Monoclinic InAlGe2O7 from first principles

InAlGe2O7 was derived from YScGe2O7 (C2) by replacing Y by In, then rearranging the Sc and In atoms into a pattern of space group C2, then replacing Sc by Al.

We optimised the atoms and lattice with plane-wave PBEsol in VASP, keeping the symmetry. We then ran the hybrid HSE06 (VASP) on the result. For comparison we relaxed it with the machine-learned potential MACE-MPA-0.

Computing times, on virtual CPUs of a shared AMD EPYC server
Method | k-points | One run
PBEsol (VASP) | 4×3×3 | 3.6 min on 2 CPUs
r2SCAN (VASP) | 4×3×3 | 9.5 min on 2 CPUs
HSE06 (VASP) | 2×2×2 | 5.5 min on 16 CPUs
MACE-MPA-0 | n/a | under 1 s on 1 CPU
One run is the wall time to compute the 22-atom cell from scratch, at fixed geometry with those k-points, plus any analysis of its bands, orbitals and charges, which differs between methods.

Optical values are for the mean permittivity over polarisations, from direct transitions, broadened by 0.1 eV or more, and lack excitons, local fields and phonons. They have a k-mesh of their own (6×4×4), which can leave them a few per cent off. For HSE06 they come from the transitions of PBEsol, all moved by the difference between the direct gaps, which can jump by a few tenths of an eV where that gap changes its k-point or its bands. The onset of absorption is not the band gap. In tests on known crystals, it was typically 23% too low in PBEsol and 8% too low in r2SCAN, but 9% too high with the hybrid HSE06. In tests on transparent crystals, the index at 589 nm was typically 11% too high in PBEsol and 6% too high in r2SCAN, and 3 or 4% off with the hybrid HSE06.

data_InAlGe2O7
_symmetry_space_group_name_H-M 'C2/m'
_symmetry_Int_Tables_number 12
_cell_length_a 10.468
_cell_length_b 8.403
_cell_length_c 6.385
_cell_angle_alpha 90
_cell_angle_beta 114.99
_cell_angle_gamma 90
loop_
_atom_site_label
_atom_site_fract_x
_atom_site_fract_y
_atom_site_fract_z
O1 0.6785 0 0.1838
O2 0.3709 0 0.4546
O3 0.1329 0 0.0387
O4 0.1119 0.1696 0.4126
O5 0.3988 0.184 0.1781
Al1 0 0.303 0.5
In1 0 0.2013 0
Ge1 0.2179 0 0.5174
Ge2 0.31 0 0.087

Al has 6 O at 1.87 to 2.08 Å; In has 6 O at 2.09 to 2.40 Å.

Property | Method and value
Band gap (eV) | PBEsol gives 2.30, HSE06 gives 4.19
Formation energy (eV/atom) | PBEsol gives −2.034, MACE-MPA-0 gives −2.087
Volume per atom (Å³) | PBEsol gives 11.57, MACE-MPA-0 gives 11.97
Onset of strong absorption (10 per μm), in eV | PBEsol gives 4.18, HSE06 gives 5.59
Reflectance at 589 nm (%) | PBEsol gives 11.4, HSE06 gives 8.8
Refractive index at 589 nm | PBEsol gives 2.02, HSE06 gives 1.85

In PBEsol the gap is indirect; the valence edge is mainly O p; the conduction edge is mainly O s and In s.

At 0 K, MACE-MPA-0 finds it unstable against strain.